Relaxed structures: GaAl2P3

In GaAl2P3, every P atom was replaced by As or Sb. Each began in the structure of GaAl2P3, and the atoms and the lattice relaxed within its symmetry.

GaAl2P3 (Cmc21), relaxed in r2SCAN (our DFT code):
{"group": "Cmc2_1", "cell": {"a": 3.859, "b": 20.048, "c": 6.35}, "sites": [["Al", "4a", 0, 0.1112, 0.0001], ["Al", "4a", 0, 0.4442, 0.9999], ["Ga", "4a", 0, 0.2224, 0.5011], ["P", "4a", 0, 0.1114, 0.3745], ["P", "4a", 0, 0.2223, 0.8751], ["P", "4a", 0, 0.4445, 0.3743]]}

GaAl2P3 (Cmc21), relaxed in PBEsol (our DFT code):
{"group": "Cmc2_1", "cell": {"a": 3.852, "b": 20.014, "c": 6.334}, "sites": [["Al", "4a", 0, 0.1112, 0], ["Al", "4a", 0, 0.4441, 0.9997], ["Ga", "4a", 0, 0.2225, 0.5012], ["P", "4a", 0, 0.1116, 0.3748], ["P", "4a", 0, 0.2225, 0.875], ["P", "4a", 0, 0.4445, 0.3743]]}

GaAl2P3 (Cmc21), relaxed in LDA (VASP):
{"group": "Cmc2_1", "cell": {"a": 3.829, "b": 19.893, "c": 6.299}, "sites": [["Al", "4a", 0, 0.1114, 0.0001], ["Al", "4a", 0, 0.444, 0.9998], ["Ga", "4a", 0, 0.2226, 0.5012], ["P", "4a", 0, 0.1119, 0.3749], ["P", "4a", 0, 0.2227, 0.8745], ["P", "4a", 0, 0.4445, 0.3745]]}

GaAl2P3 (Cmc21), relaxed in r2SCAN+D3(BJ)-ATM (our DFT code):
{"group": "Cmc2_1", "cell": {"a": 3.846, "b": 19.98, "c": 6.329}, "sites": [["Al", "4a", 0, 0.1112, 0.0001], ["Al", "4a", 0, 0.4442, 0.9999], ["Ga", "4a", 0, 0.2224, 0.5012], ["P", "4a", 0, 0.1114, 0.3745], ["P", "4a", 0, 0.2223, 0.8751], ["P", "4a", 0, 0.4445, 0.3742]]}

GaAl2As3 (Cmc21), relaxed in r2SCAN (our DFT code):
{"group": "Cmc2_1", "cell": {"a": 4.003, "b": 20.788, "c": 6.59}, "sites": [["Al", "4a", 0, 0.111, 0.0004], ["Al", "4a", 0, 0.4442, 0.0004], ["As", "4a", 0, 0.1111, 0.3744], ["As", "4a", 0, 0.2222, 0.8749], ["As", "4a", 0, 0.4445, 0.3743], ["Ga", "4a", 0, 0.2222, 0.5006]]}

GaAl2As3 (Cmc21), relaxed in PBEsol (our DFT code):
{"group": "Cmc2_1", "cell": {"a": 4.0, "b": 20.771, "c": 6.58}, "sites": [["Al", "4a", 0, 0.1111, 0.0003], ["Al", "4a", 0, 0.4442, 0.0002], ["As", "4a", 0, 0.1113, 0.3746], ["As", "4a", 0, 0.2223, 0.8748], ["As", "4a", 0, 0.4445, 0.3744], ["Ga", "4a", 0, 0.2223, 0.5007]]}

GaAl2As3 (Cmc21), relaxed in LDA (VASP):
{"group": "Cmc2_1", "cell": {"a": 3.974, "b": 20.642, "c": 6.541}, "sites": [["Al", "4a", 0, 0.1112, 0.0003], ["Al", "4a", 0, 0.444, 0.0004], ["As", "4a", 0, 0.1116, 0.3748], ["As", "4a", 0, 0.2225, 0.8742], ["As", "4a", 0, 0.4445, 0.3746], ["Ga", "4a", 0, 0.2225, 0.5006]]}

GaAl2As3 (Cmc21), relaxed in r2SCAN+D3(BJ)-ATM (our DFT code):
{"group": "Cmc2_1", "cell": {"a": 3.988, "b": 20.711, "c": 6.566}, "sites": [["Al", "4a", 0, 0.111, 0.4996], ["Al", "4a", 0, 0.4442, 0.4996], ["As", "4a", 0, 0.1111, 0.1257], ["As", "4a", 0, 0.2222, 0.6252], ["As", "4a", 0, 0.4445, 0.1257], ["Ga", "4a", 0, 0.2223, 0.9993]]}

GaAl2Sb3 (Cmc21), relaxed in r2SCAN (our DFT code):
{"group": "Cmc2_1", "cell": {"a": 4.345, "b": 22.566, "c": 7.162}, "sites": [["Al", "4a", 0, 0.1114, 0.0006], ["Al", "4a", 0, 0.444, 0.0009], ["Ga", "4a", 0, 0.2225, 0.5003], ["Sb", "4a", 0, 0.1117, 0.3749], ["Sb", "4a", 0, 0.2227, 0.8735], ["Sb", "4a", 0, 0.4445, 0.3748]]}

GaAl2Sb3 (Cmc21), relaxed in PBEsol (our DFT code):
{"group": "Cmc2_1", "cell": {"a": 4.331, "b": 22.491, "c": 7.131}, "sites": [["Al", "4a", 0, 0.1114, 0.0005], ["Al", "4a", 0, 0.444, 0.0007], ["Ga", "4a", 0, 0.2226, 0.5003], ["Sb", "4a", 0, 0.1118, 0.3751], ["Sb", "4a", 0, 0.2227, 0.8735], ["Sb", "4a", 0, 0.4445, 0.3749]]}

GaAl2Sb3 (Cmc21), relaxed in r2SCAN+D3(BJ)-ATM (our DFT code):
{"group": "Cmc2_1", "cell": {"a": 4.327, "b": 22.472, "c": 7.133}, "sites": [["Al", "4a", 0, 0.1114, 0.0007], ["Al", "4a", 0, 0.444, 0.0009], ["Ga", "4a", 0, 0.2225, 0.5004], ["Sb", "4a", 0, 0.1117, 0.3748], ["Sb", "4a", 0, 0.2227, 0.8735], ["Sb", "4a", 0, 0.4445, 0.3747]]}

GaAl2As3 (Cmc21), held on the lattice of GaAl2P3, relaxed in r2SCAN (our DFT code):
{"group": "Cmc2_1", "cell": {"a": 3.859, "b": 20.048, "c": 6.35}, "sites": [["Al", "4a", 0, 0.1109, 0.0004], ["Al", "4a", 0, 0.4441, 0.0001], ["As", "4a", 0, 0.1114, 0.3742], ["As", "4a", 0, 0.2221, 0.8751], ["As", "4a", 0, 0.4446, 0.3738], ["Ga", "4a", 0, 0.2225, 0.5014]]}

GaAl2As3 (Cmc21), held on the lattice of GaAl2P3, relaxed in PBEsol (our DFT code):
{"group": "Cmc2_1", "cell": {"a": 3.852, "b": 20.014, "c": 6.334}, "sites": [["Al", "4a", 0, 0.1108, 0.0003], ["Al", "4a", 0, 0.444, 0.9997], ["As", "4a", 0, 0.1118, 0.3744], ["As", "4a", 0, 0.2221, 0.8752], ["As", "4a", 0, 0.4448, 0.3737], ["Ga", "4a", 0, 0.2227, 0.5017]]}

GaAl2As3 (Cmc21), held on the lattice of GaAl2P3, relaxed in r2SCAN+D3(BJ)-ATM (our DFT code):
{"group": "Cmc2_1", "cell": {"a": 3.846, "b": 19.98, "c": 6.329}, "sites": [["Al", "4a", 0, 0.1109, 0.0004], ["Al", "4a", 0, 0.4441, 0], ["As", "4a", 0, 0.1114, 0.3741], ["As", "4a", 0, 0.2221, 0.8751], ["As", "4a", 0, 0.4446, 0.3737], ["Ga", "4a", 0, 0.2225, 0.5016]]}
